Relaxed structures from a DFT study of interstitial Ti in ZrO2 (P21/c)

They can include metastable forms and reference structures, such as a clean host or a free molecule. Learned potentials proposed many of the starting structures, and made any amorphous part.

A periodic cell (O96TiZr48, charge -2), relaxed in r2SCAN:
145
Lattice="-4.2916 10.4506 -5.2504 -4.2916 -10.4506 -5.2504 -6.8758 0 10.5295" pbc="T T T"
Zr -7.849 0.218 -8.945
O -8.853 -1.371 -7.746
O -6.919 -4.344 -7.07
O -7.003 0.84 -7.008
Zr -10.374 -0.2 -6.76
Zr -8.114 -2.831 -6.372
Zr -8.12 2.413 -6.358
O -6.387 -1.756 -6.068
O -6.361 3.491 -6.096
O -4.542 -3.937 -5.362
O -4.538 1.279 -5.38
O -4.534 6.502 -5.36
O -4.703 -9.127 -5.332
O -9.685 1.272 -5.35
O -9.197 -1.255 -5.187
O -4.184 9.13 -5.12
O -7.379 -3.468 -4.424
O -7.344 1.784 -4.438
O -7.399 6.971 -4.42
Zr -10.734 -2.427 -4.191
Zr -5.629 -2.394 -4.15
Zr -5.607 2.852 -4.158
Zr -5.624 -7.603 -4.145
Zr -5.679 8.047 -4.132
Zr -8.495 0.227 -3.778
Zr -8.544 -5.024 -3.724
Zr -3.392 -4.982 -3.724
Zr -3.389 0.225 -3.72
Zr -8.564 5.441 -3.715
Zr -3.359 5.48 -3.743
O -11.921 -0.898 -3.492
O -6.752 -0.817 -3.493
O -6.81 4.369 -3.456
O -6.809 -6.076 -3.449
O -10.036 1.386 -2.776
O -5.095 -9.036 -2.668
O -10.139 -3.921 -2.749
O -4.98 -3.868 -2.735
O -9.463 -1.445 -2.65
O -4.96 1.359 -2.746
O -4.964 6.554 -2.744
O -4.462 -6.535 -2.515
O -4.476 -1.337 -2.514
O -9.637 3.897 -2.504
O -4.483 3.888 -2.513
O -7.791 -4.41 -1.812
O -2.657 -4.345 -1.782
O -7.792 0.845 -1.809
O -2.645 0.882 -1.802
O -7.797 6.097 -1.801
Zr -10.985 -0.233 -1.704
O -12.79 0.893 -1.746
Zr -6.056 -5.445 -1.523
Zr -6.064 -0.22 -1.524
Zr -6.063 4.999 -1.536
Zr -8.968 -2.863 -1.125
Zr -3.844 -2.817 -1.094
Zr -8.991 2.385 -1.07
Zr -3.822 2.402 -1.093
Zr -8.987 7.632 -1.097
O -7.161 -1.812 -0.869
O -7.243 -6.979 -0.813
O -2.135 -1.739 -0.827
O -7.248 3.47 -0.83
O -2.112 3.518 -0.825
O -7.24 8.687 -0.84
O -12.398 -1.605 -0.747
O -10.541 -3.988 -0.095
O -5.405 -3.977 -0.103
O -10.65 1.314 -0.108
O -5.423 1.27 -0.114
O -5.39 6.489 -0.131
O -9.796 -1.325 -0.005
O -10.066 -6.508 0.14
O -4.915 -6.497 0.117
O -4.912 -1.257 0.132
O -10.025 4.036 0.11
O -4.943 3.96 0.118
Ti -12.441 0.267 0.3
O -8.215 -8.708 0.844
O -13.351 -3.452 0.833
O -8.203 -3.523 0.82
O -8.273 1.75 0.819
O -3.121 1.784 0.842
O -8.209 6.965 0.81
O -13.47 1.932 0.997
Zr -6.489 -7.605 1.108
Zr -6.511 -2.386 1.101
Zr -11.534 -2.328 1.072
Zr -6.533 2.824 1.103
Zr -11.629 2.941 1.115
Zr -9.509 0.163 1.494
Zr -4.273 0.236 1.528
Zr -9.401 5.49 1.549
Zr -9.41 -5.01 1.553
O -7.671 -6.095 1.83
O -7.694 -0.899 1.823
O -2.539 -0.832 1.8
O -7.692 4.356 1.828
O -12.786 4.49 1.825
O -12.961 -0.925 1.879
O -5.83 -3.868 2.526
O -11.104 1.323 2.476
O -5.866 1.35 2.52
O -10.946 -3.881 2.555
O -10.968 6.608 2.552
O -10.501 -6.593 2.764
O -10.493 -1.337 2.778
O -5.362 -1.333 2.756
O -10.485 3.893 2.767
O -5.359 3.868 2.751
O -10.451 9.134 2.771
O -8.698 0.877 3.44
O -8.636 -4.336 3.472
O -3.555 0.851 3.478
O -8.631 6.15 3.464
Zr -12.055 -5.439 3.744
Zr -6.915 -5.43 3.744
Zr -6.954 -0.209 3.722
Zr -6.928 5.007 3.748
Zr -12.119 -0.216 3.758
Zr -12.073 5.043 3.762
Zr -9.853 -8.099 4.244
Zr -9.844 -2.823 4.172
Zr -9.837 2.391 4.157
Zr -4.701 2.395 4.168
Zr -9.824 7.672 4.219
O -8.103 -6.94 4.464
O -8.108 -1.722 4.465
O -8.106 3.48 4.458
O -6.274 -3.916 5.162
O -6.265 1.267 5.167
O -10.936 -6.455 5.383
O -10.943 -1.251 5.389
O -5.767 -1.249 5.389
O -10.916 3.973 5.39
O -9.105 -3.427 6.113
O -9.085 1.747 6.093
Zr -7.347 -2.367 6.387
Zr -7.338 2.82 6.392
Zr -5.084 0.209 6.814
O -8.515 -0.843 7.096
O -8.52 4.359 7.071
O -6.652 1.324 7.817
Zr -7.762 -0.209 9.035

A periodic cell (O96TiZr48, charge -1, atomic moments summing to 0.8 μB), relaxed in r2SCAN:
145
Lattice="-4.2916 10.4506 -5.2504 -4.2916 -10.4506 -5.2504 -6.8758 0 10.5295" pbc="T T T"
Zr -7.821 0.205 -8.905
O -8.831 -1.369 -7.754
O -6.902 -4.347 -7.079
O -6.977 0.838 -7.013
Zr -10.365 -0.206 -6.765
Zr -8.099 -2.837 -6.373
Zr -8.101 2.413 -6.363
O -6.376 -1.758 -6.063
O -6.345 3.485 -6.104
O -4.589 -9.155 -5.369
O -4.525 -3.946 -5.369
O -9.667 1.267 -5.362
O -4.522 1.272 -5.389
O -4.512 6.505 -5.379
O -9.185 -1.262 -5.188
O -7.361 -3.483 -4.432
O -7.33 1.78 -4.442
O -7.368 6.971 -4.43
Zr -5.611 -7.613 -4.167
Zr -10.727 -2.432 -4.197
Zr -5.613 -2.404 -4.155
Zr -5.59 2.848 -4.167
Zr -5.647 8.05 -4.153
Zr -8.473 0.221 -3.786
Zr -3.345 5.471 -3.754
Zr -8.527 -5.035 -3.739
Zr -3.375 -4.989 -3.732
Zr -3.377 0.219 -3.736
Zr -8.539 5.438 -3.73
O -6.787 -6.097 -3.464
O -11.921 -0.905 -3.478
O -6.743 -0.833 -3.494
O -6.788 4.366 -3.468
O -10.112 -3.924 -2.761
O -10.044 1.36 -2.782
O -4.944 1.353 -2.756
O -4.943 6.559 -2.76
O -5.064 -9.045 -2.692
O -4.959 -3.879 -2.742
O -9.482 -1.438 -2.644
O -4.444 -6.55 -2.535
O -4.459 -1.344 -2.521
O -9.617 3.882 -2.523
O -4.463 3.884 -2.524
O -7.766 -4.422 -1.825
O -2.636 -4.349 -1.796
O -7.775 0.842 -1.825
O -2.629 0.875 -1.814
O -7.78 6.091 -1.813
Zr -10.979 -0.241 -1.692
O -12.851 0.862 -1.7
Zr -6.035 -5.458 -1.535
Zr -6.045 -0.223 -1.532
Zr -6.048 4.995 -1.546
Zr -8.936 -2.873 -1.138
Zr -3.829 -2.827 -1.104
Zr -8.972 2.377 -1.083
Zr -3.811 2.4 -1.107
Zr -8.97 7.626 -1.109
O -7.146 -1.814 -0.878
O -7.226 -6.991 -0.822
O -2.105 -1.743 -0.837
O -7.231 3.464 -0.841
O -2.085 3.499 -0.839
O -7.226 8.687 -0.842
O -12.395 -1.591 -0.73
O -10.517 -3.991 -0.113
O -5.38 -3.982 -0.115
O -10.636 1.302 -0.123
O -5.398 1.265 -0.122
O -10.546 6.526 -0.103
O -5.375 6.483 -0.141
O -9.803 -1.346 -0.02
O -10.052 -6.513 0.127
O -4.895 -6.503 0.102
O -4.893 -1.263 0.122
O -4.921 3.949 0.106
O -10.016 4.021 0.092
Ti -12.423 0.23 0.337
O -13.323 -3.479 0.808
O -8.18 -3.53 0.802
O -8.26 1.742 0.805
O -3.081 1.764 0.82
O -8.194 6.957 0.797
O -8.208 -8.718 0.854
O -13.451 1.909 0.954
Zr -6.471 -7.615 1.094
Zr -6.491 -2.391 1.092
Zr -11.516 -2.349 1.077
Zr -6.517 2.815 1.092
Zr -11.611 2.927 1.103
Zr -9.383 -5.013 1.533
Zr -9.493 0.154 1.483
Zr -4.253 0.227 1.519
Zr -9.384 5.477 1.53
O -7.652 -6.103 1.814
O -7.681 -0.908 1.811
O -2.513 -0.839 1.788
O -7.674 4.348 1.815
O -12.775 4.467 1.814
O -12.946 -0.965 1.9
O -10.926 -3.892 2.545
O -5.811 -3.877 2.513
O -11.091 1.308 2.463
O -5.845 1.342 2.509
O -10.948 6.595 2.538
O -5.345 -1.339 2.745
O -5.34 3.86 2.74
O -10.478 -6.584 2.754
O -10.471 -1.347 2.774
O -10.469 3.883 2.75
O -10.462 9.125 2.771
O -8.683 0.873 3.425
O -8.603 6.153 3.442
O -8.614 -4.343 3.457
O -3.535 0.848 3.467
Zr -12.046 -5.433 3.732
Zr -6.89 -5.432 3.723
Zr -6.939 -0.214 3.71
Zr -12.058 5.032 3.746
Zr -6.904 5 3.733
Zr -12.089 -0.233 3.763
Zr -9.822 2.385 4.143
Zr -9.838 -8.041 4.191
Zr -9.82 -2.835 4.164
Zr -4.686 2.388 4.161
Zr -9.807 7.641 4.199
O -8.088 -6.948 4.441
O -8.095 3.482 4.445
O -8.09 -1.73 4.455
O -6.253 1.261 5.154
O -10.916 -6.468 5.368
O -10.927 -1.26 5.382
O -5.753 -1.255 5.384
O -10.901 3.972 5.376
O -10.994 9.158 5.388
O -9.084 -3.441 6.101
O -9.072 1.742 6.078
Zr -7.333 -2.378 6.373
Zr -7.332 2.819 6.369
Zr -5.083 0.2 6.805
O -8.505 -0.849 7.08
O -8.503 4.354 7.066
O -6.64 1.336 7.799
Zr -7.773 -0.219 9.015

A periodic cell (O96TiZr48, charge +1, atomic moments summing to 0.8 μB), relaxed in r2SCAN:
145
Lattice="-4.2916 10.4506 -5.2504 -4.2916 -10.4506 -5.2504 -6.8758 0 10.5295" pbc="T T T"
Zr -7.678 0.225 -8.978
O -8.769 -1.336 -7.755
O -6.928 0.881 -7.06
O -6.922 -4.348 -7.043
Zr -10.352 -0.222 -6.771
Zr -8.118 -2.827 -6.339
Zr -8.114 2.39 -6.337
O -6.316 -6.964 -6.054
O -6.394 -1.72 -6.061
O -6.376 3.483 -6.084
O -4.531 -9.178 -5.356
O -9.686 1.264 -5.357
O -4.532 1.28 -5.364
O -4.538 6.494 -5.358
O -4.611 -3.917 -5.311
O -9.223 -1.268 -5.127
O -7.394 -3.449 -4.402
O -7.362 1.754 -4.422
O -7.357 7.005 -4.399
Zr -5.621 -7.615 -4.149
Zr -10.789 -2.405 -4.14
Zr -5.653 -2.364 -4.132
Zr -5.615 2.83 -4.147
Zr -5.612 8.069 -4.136
Zr -8.547 -5.003 -3.715
Zr -8.549 0.215 -3.717
Zr -3.389 0.236 -3.715
Zr -8.494 5.443 -3.749
Zr -3.385 5.445 -3.715
Zr -3.585 -4.984 -3.539
O -6.762 4.383 -3.463
O -6.786 -6.054 -3.447
O -11.966 -0.882 -3.434
O -6.81 -0.839 -3.432
O -4.962 -9.1 -2.734
O -10.136 -3.88 -2.726
O -10.128 1.319 -2.723
O -4.959 1.361 -2.726
O -4.957 6.577 -2.728
O -5.084 -3.797 -2.643
O -9.525 3.81 -2.57
O -4.528 -6.579 -2.485
O -9.636 -1.353 -2.502
O -4.471 -1.311 -2.499
O -4.457 3.884 -2.502
O -7.838 -4.383 -1.763
O -12.949 0.841 -1.785
O -7.789 0.853 -1.793
O -2.626 0.889 -1.797
O -7.805 6.06 -1.779
O -2.678 -4.351 -1.742
Zr -6.112 -5.441 -1.469
Zr -11.209 -0.231 -1.512
Zr -6.052 -0.206 -1.509
Zr -6.048 5.006 -1.513
Zr -8.98 -2.822 -1.083
Zr -3.843 -2.787 -1.055
Zr -8.95 2.373 -1.09
Zr -3.8 2.411 -1.088
Zr -8.971 7.617 -1.083
O -7.245 -7.001 -0.822
O -12.385 -1.759 -0.8
O -7.234 -1.746 -0.807
O -2.087 -1.73 -0.807
O -7.209 3.46 -0.82
O -7.246 8.689 -0.822
O -10.549 -3.96 -0.086
O -5.397 -3.959 -0.074
O -10.541 1.253 -0.088
O -5.368 1.276 -0.101
O -5.408 6.49 -0.103
O -10.06 -6.49 0.127
O -4.912 -6.489 0.104
O -10.066 -1.275 0.135
O -4.914 -1.257 0.134
O -10.011 3.928 0.103
O -4.895 3.963 0.124
O -8.224 -8.713 0.838
O -13.376 -3.482 0.847
O -8.219 -3.476 0.844
O -13.355 1.749 0.837
O -8.204 1.727 0.835
O -3.054 1.771 0.848
O -8.262 6.969 0.83
Zr -6.47 -7.653 1.09
Zr -11.647 -2.394 1.124
Zr -6.485 -2.388 1.113
Zr -11.583 2.767 1.114
Zr -6.478 2.831 1.112
Zr -9.397 -5.008 1.52
Zr -9.389 0.209 1.545
Zr -4.245 0.229 1.547
Zr -9.415 5.424 1.541
O -7.63 -6.086 1.766
O -12.823 -0.863 1.829
O -7.672 -0.878 1.835
O -2.51 -0.855 1.811
O -12.856 4.367 1.816
O -7.672 4.354 1.815
O -5.779 -3.87 2.511
O -10.967 1.339 2.541
O -5.83 1.34 2.528
O -11.001 6.566 2.543
O -10.961 -3.877 2.555
O -10.517 3.88 2.748
O -5.347 3.876 2.749
O -10.463 -6.558 2.754
O -10.512 -1.331 2.757
O -5.347 -1.345 2.759
O -10.496 9.105 2.763
O -8.594 -4.325 3.456
O -8.655 0.867 3.472
O -3.505 0.861 3.464
O -8.667 6.084 3.461
Zr -6.739 -5.46 3.586
Zr -6.919 5.011 3.736
Zr -12.05 -5.41 3.757
Zr -12.087 -0.205 3.757
Zr -6.924 -0.222 3.752
Zr -12.072 5.019 3.773
Zr -9.85 -8.088 4.152
Zr -9.898 -2.764 4.191
Zr -9.827 2.401 4.178
Zr -4.697 2.384 4.162
Zr -9.833 7.615 4.176
O -8.063 -7.02 4.386
O -8.126 -1.739 4.474
O -8.097 3.486 4.455
Ti -8.682 -5.255 5.237
O -6.354 -3.992 5.168
O -6.264 1.265 5.16
O -10.771 -6.444 5.369
O -5.779 -1.275 5.383
O -10.935 -1.247 5.393
O -10.924 3.967 5.387
O -10.919 9.186 5.392
O -9.102 -3.481 6.128
O -9.085 1.759 6.102
Zr -7.33 -2.366 6.395
Zr -7.348 2.841 6.376
Zr -5.107 0.217 6.791
O -8.538 -0.866 7.094
O -8.514 4.369 7.093
O -6.689 1.347 7.787
Zr -7.782 -0.219 9.013

A periodic cell (O96TiZr48, charge +3, atomic moments summing to 0.9 μB), relaxed in r2SCAN:
145
Lattice="-4.2916 10.4506 -5.2504 -4.2916 -10.4506 -5.2504 -6.8758 0 10.5295" pbc="T T T"
Zr -7.749 0.087 -8.989
Ti -6.794 2.767 -7.955
O -9.254 1.335 -7.939
O -8.768 -1.35 -7.769
O -6.918 0.989 -7.079
O -6.923 -4.363 -7.049
Zr -10.397 -0.264 -6.775
Zr -8.107 -2.844 -6.335
O -6.346 3.403 -6.195
O -6.398 -1.697 -6.064
Zr -8.39 2.329 -6.061
O -4.532 -3.933 -5.373
O -4.543 1.278 -5.373
O -4.512 6.51 -5.36
O -4.483 -9.199 -5.347
O -9.828 1.166 -5.251
O -9.19 -1.299 -5.132
O -7.34 -3.497 -4.425
O -7.398 1.724 -4.381
O -7.357 6.956 -4.435
Zr -5.643 -7.652 -4.175
Zr -5.629 -2.378 -4.154
Zr -5.648 8.03 -4.154
Zr -10.767 -2.406 -4.135
Zr -5.594 2.808 -4.134
Zr -3.414 -4.915 -3.774
Zr -8.525 -5.02 -3.723
Zr -8.567 0.14 -3.651
Zr -3.375 0.22 -3.736
Zr -8.534 5.445 -3.699
Zr -3.367 5.449 -3.721
O -6.796 4.342 -3.496
O -6.72 -6.089 -3.418
O -11.949 -0.854 -3.427
O -6.807 -0.883 -3.425
O -10.079 -3.884 -2.726
O -4.953 -3.901 -2.737
O -10.111 1.349 -2.689
O -4.965 1.342 -2.743
O -4.956 6.566 -2.736
O -4.266 -6.657 -2.543
O -9.636 -1.353 -2.49
O -4.471 -1.359 -2.52
O -9.641 3.885 -2.507
O -4.469 3.87 -2.528
O -7.784 -4.39 -1.765
O -2.608 -4.368 -1.823
O -7.781 0.824 -1.77
O -2.636 0.864 -1.809
O -7.784 6.079 -1.8
O -12.947 0.877 -1.741
Zr -6.087 -5.427 -1.506
Zr -11.214 -0.214 -1.511
Zr -6.03 -0.24 -1.508
Zr -6.031 5.012 -1.532
Zr -8.969 -2.828 -1.071
Zr -3.811 -2.837 -1.099
Zr -8.896 2.397 -1.136
Zr -3.818 2.389 -1.104
Zr -8.977 7.622 -1.094
O -7.198 -7.019 -0.807
O -7.225 -1.764 -0.814
O -2.082 -1.755 -0.828
O -12.389 -1.73 -0.79
O -12.344 3.476 -0.8
O -7.174 3.456 -0.849
O -2.06 3.461 -0.822
O -7.232 8.672 -0.816
O -5.386 -3.973 -0.103
O -10.554 -3.941 -0.094
O -10.509 1.284 -0.109
O -5.381 1.258 -0.105
O -10.543 6.506 -0.088
O -5.383 6.476 -0.102
O -10.061 -6.481 0.122
O -10.062 -1.252 0.129
O -4.899 -1.283 0.117
O -9.958 4.008 0.075
O -4.873 3.954 0.118
O -4.949 -6.503 0.152
O -8.226 -3.47 0.843
O -3.059 1.731 0.824
O -8.231 1.786 0.839
O -8.211 6.995 0.834
O -8.28 -8.674 0.879
O -13.372 -3.463 0.852
O -13.376 1.798 0.939
Zr -11.381 2.845 0.974
Zr -11.637 -2.383 1.122
Zr -6.484 -2.396 1.109
Zr -6.465 2.832 1.111
Zr -6.579 -7.618 1.195
Zr -9.427 -4.986 1.538
Zr -9.371 0.217 1.542
Zr -4.264 0.209 1.531
Zr -9.346 5.476 1.545
O -7.687 -6.058 1.825
O -7.658 -0.851 1.805
O -2.519 -0.881 1.806
O -12.843 -0.842 1.836
O -12.801 4.328 1.814
O -7.627 4.379 1.805
O -10.981 -3.861 2.536
O -5.822 -3.877 2.528
O -5.828 1.349 2.522
O -11.022 1.403 2.52
O -10.969 6.575 2.54
O -5.344 -1.344 2.746
O -10.466 3.912 2.715
O -5.31 3.877 2.748
O -10.484 -6.567 2.759
O -10.508 -1.314 2.755
O -10.488 9.11 2.758
O -8.659 -4.347 3.469
O -3.518 0.848 3.465
O -8.676 0.867 3.459
O -8.631 6.108 3.463
Zr -12.067 -5.439 3.748
Zr -6.91 -5.395 3.723
Zr -6.911 -0.206 3.741
Zr -6.894 5.009 3.74
Zr -12.051 -0.218 3.76
Zr -11.991 5.11 3.759
Zr -9.836 -8.029 4.145
Zr -9.822 -2.807 4.156
Zr -9.821 2.413 4.165
Zr -4.686 2.392 4.162
Zr -9.802 7.636 4.17
O -8.091 -1.732 4.443
O -8.097 3.492 4.44
O -6.267 1.27 5.153
O -10.897 -6.483 5.392
O -10.923 -1.258 5.379
O -5.762 -1.26 5.376
O -10.957 3.975 5.369
O -10.942 9.156 5.375
O -9.064 -3.47 6.082
O -9.095 1.764 6.087
Zr -7.328 -2.375 6.361
Zr -7.343 2.831 6.362
Zr -5.122 0.209 6.804
O -8.518 -0.857 7.069
O -8.517 4.365 7.079
O -6.686 1.355 7.793
Zr -7.786 -0.22 8.988

A periodic cell (O48TiZr24), relaxed in r2SCAN:
73
Lattice="6.0144 -5.2253 -5.2696 6.0144 5.2253 -5.2696 3.4302 0 10.5104" pbc="T T T"
O 8.522 0.878 -7.066
Zr 10.239 -0.225 -6.823
Zr 7.325 -2.837 -6.402
Zr 7.339 2.4 -6.368
O 9.044 -1.738 -6.108
O 10.924 1.248 -5.405
O 6.201 -1.285 -5.191
O 11.36 -1.296 -5.208
O 6.267 3.966 -5.155
O 8.063 -3.483 -4.475
O 8.094 1.741 -4.448
Zr 9.785 -2.39 -4.198
Zr 9.832 2.824 -4.171
Zr 12.003 0.139 -3.779
Zr 6.89 0.222 -3.764
O 8.631 -0.863 -3.484
O 5.338 -3.875 -2.774
O 5.328 1.348 -2.77
O 10.508 1.375 -2.713
O 10.969 -1.323 -2.568
O 5.824 -1.353 -2.534
O 5.827 3.888 -2.54
O 12.854 0.999 -1.922
O 7.66 -4.367 -1.838
O 2.541 0.865 -1.821
O 7.637 0.856 -1.829
Zr 14.547 -0.185 -1.577
Zr 4.246 -0.221 -1.55
Zr 9.374 -0.222 -1.546
Zr 6.487 -2.841 -1.15
Zr 6.485 2.405 -1.138
O 8.246 -1.78 -0.867
Zr 11.452 2.396 -0.896
O 8.221 3.474 -0.855
O 3.11 -1.748 -0.822
O 4.882 1.236 -0.143
O 10.636 -1.23 0.035
O 9.901 1.207 -0.036
O 5.505 -1.343 0.187
O 7.285 -3.576 0.763
O 7.152 1.862 0.811
O 12.37 1.72 0.852
Zr 9.08 -2.391 1.038
Zr 8.908 2.838 1.137
Zr 0.898 0.209 1.513
Zr 11.158 0.191 1.544
Zr 6.015 0.314 1.512
O 7.834 -0.715 1.665
O 2.661 -0.851 1.801
O 12.94 -0.868 1.785
O 7.75 4.368 1.807
Ti 6.767 -2.413 2.296
O 9.711 -3.906 2.478
O 4.43 1.409 2.51
O 9.614 1.369 2.546
O 5.021 -1.288 2.749
O 10.183 -1.318 2.709
O 10.101 3.891 2.745
O 6.807 0.903 3.414
Zr 3.384 -0.202 3.715
Zr 8.527 -0.224 3.675
Zr 5.632 2.421 4.128
O 7.223 -1.726 4.344
O 7.371 3.514 4.409
O 9.161 -3.947 5.11
O 4.09 1.268 5.11
O 9.199 1.261 5.127
O 4.443 -1.243 5.422
O 6.381 1.764 6.052
Zr 8.099 -2.415 6.328
Zr 8.108 2.846 6.334
Zr 5.216 0.228 6.766
O 6.937 -0.879 7.031

A periodic cell (O96TiZr48, charge -2), relaxed in r2SCAN:
145
Lattice="-4.2916 10.4506 -5.2504 -4.2916 -10.4506 -5.2504 -6.8758 0 10.5295" pbc="T T T"
Zr -7.632 0.228 -9.039
O -8.606 -1.437 -7.909
O -6.926 -4.408 -7.074
O -6.925 0.85 -7.074
Zr -10.13 -0.23 -6.96
Zr -8.104 -2.861 -6.388
Zr -8.127 2.386 -6.334
O -6.298 -1.809 -6.13
O -6.382 3.473 -6.091
O -4.53 -9.176 -5.361
O -4.541 -3.975 -5.364
O -9.777 1.319 -5.38
O -4.559 1.272 -5.376
O -4.529 6.492 -5.392
O -8.936 -1.327 -5.267
Ti -11.549 0.285 -4.915
O -7.346 6.967 -4.452
O -7.339 -3.522 -4.443
O -7.406 1.75 -4.445
Zr -5.624 -7.604 -4.155
Zr -5.648 -2.384 -4.16
Zr -10.671 -2.328 -4.184
Zr -5.671 2.826 -4.159
Zr -5.582 8.028 -4.2
Zr -8.648 0.163 -3.772
Zr -8.545 -5.008 -3.709
Zr -3.408 -5.007 -3.728
Zr -3.41 0.239 -3.733
Zr -3.39 5.429 -3.735
Zr -8.539 5.492 -3.714
O -6.807 -6.093 -3.433
O -12.101 -0.937 -3.372
O -6.833 -0.9 -3.436
O -6.83 4.357 -3.432
O -4.883 -9.067 -2.791
O -10.266 1.306 -2.815
O -4.984 6.534 -2.759
O -10.082 -3.883 -2.705
O -4.966 -3.866 -2.736
O -5.004 1.352 -2.741
O -4.481 -6.554 -2.519
O -9.627 -1.339 -2.479
O -4.501 -1.33 -2.503
O -9.622 3.889 -2.496
O -4.496 3.87 -2.509
O -2.642 -4.351 -1.813
O -7.77 -4.33 -1.791
O -7.844 0.882 -1.826
O -2.693 0.852 -1.782
O -7.765 6.157 -1.8
O -13.019 0.838 -1.738
Zr -6.048 -5.426 -1.521
Zr -11.256 -0.218 -1.504
Zr -6.094 -0.206 -1.54
Zr -6.064 5.011 -1.513
Zr -8.98 -2.822 -1.089
Zr -3.832 -2.815 -1.109
Zr -8.971 2.396 -1.104
Zr -3.839 2.396 -1.092
Zr -8.957 7.677 -1.04
O -7.241 -6.933 -0.799
O -12.402 -1.756 -0.797
O -2.086 -1.76 -0.849
O -7.246 -1.716 -0.794
O -7.246 3.486 -0.8
O -2.089 3.473 -0.824
O -7.247 8.857 -0.743
O -10.555 -3.934 -0.093
O -5.411 -3.911 -0.101
O -10.548 1.285 -0.12
O -5.405 1.27 -0.095
O -10.546 6.508 -0.092
O -5.385 6.464 -0.107
O -10.073 -6.452 0.122
O -4.867 -6.409 0.094
O -10.082 -1.248 0.129
O -4.904 -1.245 0.129
O -4.912 3.944 0.13
O -10.052 3.978 0.128
O -13.393 -3.466 0.846
O -8.221 1.75 0.831
O -3.063 1.744 0.838
O -13.356 1.786 0.829
O -8.194 6.996 0.821
O -8.241 -3.424 0.852
O -8.327 -8.507 0.991
Zr -6.478 -7.502 1.097
Zr -11.642 -2.392 1.119
Zr -6.483 -2.365 1.126
Zr -6.474 2.822 1.133
Zr -11.62 2.855 1.108
Zr -9.405 -4.979 1.545
Zr -9.402 0.228 1.546
Zr -9.372 5.482 1.526
Zr -4.224 0.212 1.556
O -7.631 -5.954 1.815
O -2.482 -0.899 1.755
O -12.765 -0.816 1.777
O -7.653 -0.841 1.834
O -12.822 4.371 1.81
O -7.655 4.36 1.812
O -10.993 -3.866 2.534
O -5.812 -3.842 2.541
O -10.972 1.361 2.518
O -10.976 6.557 2.523
O -5.789 1.327 2.557
O -10.475 -6.532 2.753
O -10.488 -1.335 2.755
O -5.301 -1.314 2.764
O -10.495 3.89 2.755
O -5.343 3.859 2.755
O -8.671 -4.341 3.488
O -8.66 0.883 3.465
O -3.351 0.895 3.507
O -8.641 6.107 3.451
Zr -12.069 -5.444 3.745
Zr -6.918 -5.404 3.75
Zr -12.076 -0.216 3.744
Zr -12.076 5.002 3.732
Zr -6.9 5.014 3.734
Zr -6.904 -0.209 3.773
Zr -9.836 7.62 4.148
Zr -9.839 -8.036 4.158
Zr -9.859 -2.815 4.174
Zr -9.835 2.405 4.174
Zr -4.694 2.356 4.233
O -8.081 -6.957 4.422
O -8.149 -1.736 4.442
O -8.123 3.516 4.442
O -6.413 1.321 5.182
O -10.919 9.198 5.333
O -10.927 -6.495 5.384
O -10.926 -1.255 5.401
O -5.904 -1.313 5.397
O -10.954 3.962 5.386
O -9.12 -3.476 6.1
O -9.131 1.783 6.109
Zr -7.399 -2.401 6.385
Zr -7.344 2.848 6.372
Zr -5.276 0.22 6.826
O -8.553 -0.831 7.068
O -8.53 4.374 7.068
O -6.819 1.416 7.849
O -6.284 -1.371 8.023
Zr -7.802 -0.198 9.008

A periodic cell (O48TiZr24, charge +1, atomic moments summing to 0.8 μB), relaxed in r2SCAN:
73
Lattice="6.0144 -5.2253 -5.2696 6.0144 5.2253 -5.2696 3.4302 0 10.5104" pbc="T T T"
O 8.482 0.821 -7.105
Zr 10.219 -0.201 -6.768
Zr 7.322 -2.718 -6.416
Zr 7.315 2.303 -6.383
O 9.054 -1.695 -6.069
O 10.91 1.266 -5.364
O 6.245 -1.292 -5.185
O 11.413 -1.272 -5.157
O 6.284 3.875 -5.097
O 8.164 -3.607 -4.573
O 8.119 1.705 -4.496
Zr 9.828 -2.412 -4.203
Zr 9.825 2.824 -4.185
Zr 6.935 0.196 -3.771
Zr 12.063 0.221 -3.769
Zr 6.754 -5 -3.533
O 8.647 -0.914 -3.469
O 5.382 1.353 -2.793
O 10.492 1.351 -2.776
O 5.222 -3.801 -2.688
O 5.888 -1.348 -2.569
O 10.994 -1.337 -2.55
O 5.752 3.877 -2.476
O 7.679 0.869 -1.857
O 12.809 0.885 -1.855
O 2.616 1.02 -1.904
O 7.665 -4.314 -1.783
Zr 4.35 -0.189 -1.621
Zr 9.401 -0.228 -1.566
Zr 14.502 -0.204 -1.564
Zr 6.456 -2.788 -1.077
Zr 6.492 2.391 -1.145
O 3.101 -1.791 -0.909
O 8.231 3.489 -0.91
O 8.207 -1.724 -0.832
Ti 1.883 -0.174 -0.428
O 4.952 1.282 -0.154
O 10.059 1.271 -0.161
O 5.397 -1.268 0.092
O 10.549 -1.267 0.071
O 7.226 -3.472 0.814
O 7.251 1.745 0.761
O 12.399 1.741 0.758
Zr 8.94 2.816 1.013
Zr 8.956 -2.371 1.072
Zr 6.036 0.226 1.486
Zr 11.208 0.224 1.47
O 2.574 -0.837 1.643
O 7.753 -0.858 1.775
O 12.931 -0.864 1.777
O 7.865 4.367 1.783
O 9.64 -3.826 2.475
O 4.458 1.345 2.483
O 9.626 1.441 2.465
O 4.916 -1.325 2.714
O 10.077 -1.269 2.676
O 10.315 4.09 2.963
O 6.789 0.893 3.394
Zr 3.39 -0.176 3.701
Zr 8.491 -0.211 3.688
Zr 5.602 -2.824 4.123
Zr 5.615 2.413 4.12
O 7.351 -1.748 4.394
O 7.365 3.484 4.417
O 9.326 -4.056 5.118
O 9.177 1.216 5.113
O 4.043 1.27 5.105
O 4.521 -1.261 5.381
O 6.374 1.748 6.021
Zr 8.087 -2.369 6.332
Zr 8.094 2.832 6.335
Zr 5.189 0.258 6.734
O 6.952 -0.837 7.012
